Relaxed structures: Cr5Ir

Hydrostatic pressure was applied to Cr5Ir. The atoms and the lattice relaxed at each pressure.

Cr5Ir (P4/mmm), spin-polarized, relaxed in PBEsol (VASP):
{"group": "P4/mmm", "cell": {"a": 2.816, "c": 8.833}, "sites": [["Cr", "1a", 0, 0, 0], ["Cr", "2g", 0, 0, 0.3098], ["Cr", "2h", 0.5, 0.5, 0.1588], ["Ir", "1d", 0.5, 0.5, 0.5]]}

Cr5Ir (P4/mmm), spin-polarized, relaxed in SCAN+rVV10 (VASP) (doubtful):
{"group": "P4/mmm", "cell": {"a": 2.914, "c": 8.91}, "sites": [["Cr", "1a", 0, 0, 0], ["Cr", "2g", 0, 0, 0.32], ["Cr", "2h", 0.5, 0.5, 0.1643], ["Ir", "1d", 0.5, 0.5, 0.5]]}

Cr5Ir (P4/mmm), at 2 GPa, spin-polarized, relaxed in PBEsol (VASP):
{"group": "P4/mmm", "cell": {"a": 2.81, "c": 8.812}, "sites": [["Cr", "1a", 0, 0, 0], ["Cr", "2g", 0, 0, 0.3098], ["Cr", "2h", 0.5, 0.5, 0.1588], ["Ir", "1d", 0.5, 0.5, 0.5]]}

Cr5Ir (P4/mmm), at 4 GPa, spin-polarized, relaxed in PBEsol (VASP):
{"group": "P4/mmm", "cell": {"a": 2.803, "c": 8.792}, "sites": [["Cr", "1a", 0, 0, 0], ["Cr", "2g", 0, 0, 0.3098], ["Cr", "2h", 0.5, 0.5, 0.1587], ["Ir", "1d", 0.5, 0.5, 0.5]]}

Cr5Ir (P4/mmm), at 4 GPa, spin-polarized, relaxed in SCAN+rVV10 (VASP) (doubtful):
{"group": "P4/mmm", "cell": {"a": 2.885, "c": 8.849}, "sites": [["Cr", "1a", 0, 0, 0], ["Cr", "2g", 0, 0, 0.3179], ["Cr", "2h", 0.5, 0.5, 0.1637], ["Ir", "1d", 0.5, 0.5, 0.5]]}

Cr5Ir (P4/mmm), at 8 GPa, spin-polarized, relaxed in PBEsol (VASP):
{"group": "P4/mmm", "cell": {"a": 2.791, "c": 8.755}, "sites": [["Cr", "1a", 0, 0, 0], ["Cr", "2g", 0, 0, 0.3097], ["Cr", "2h", 0.5, 0.5, 0.1586], ["Ir", "1d", 0.5, 0.5, 0.5]]}
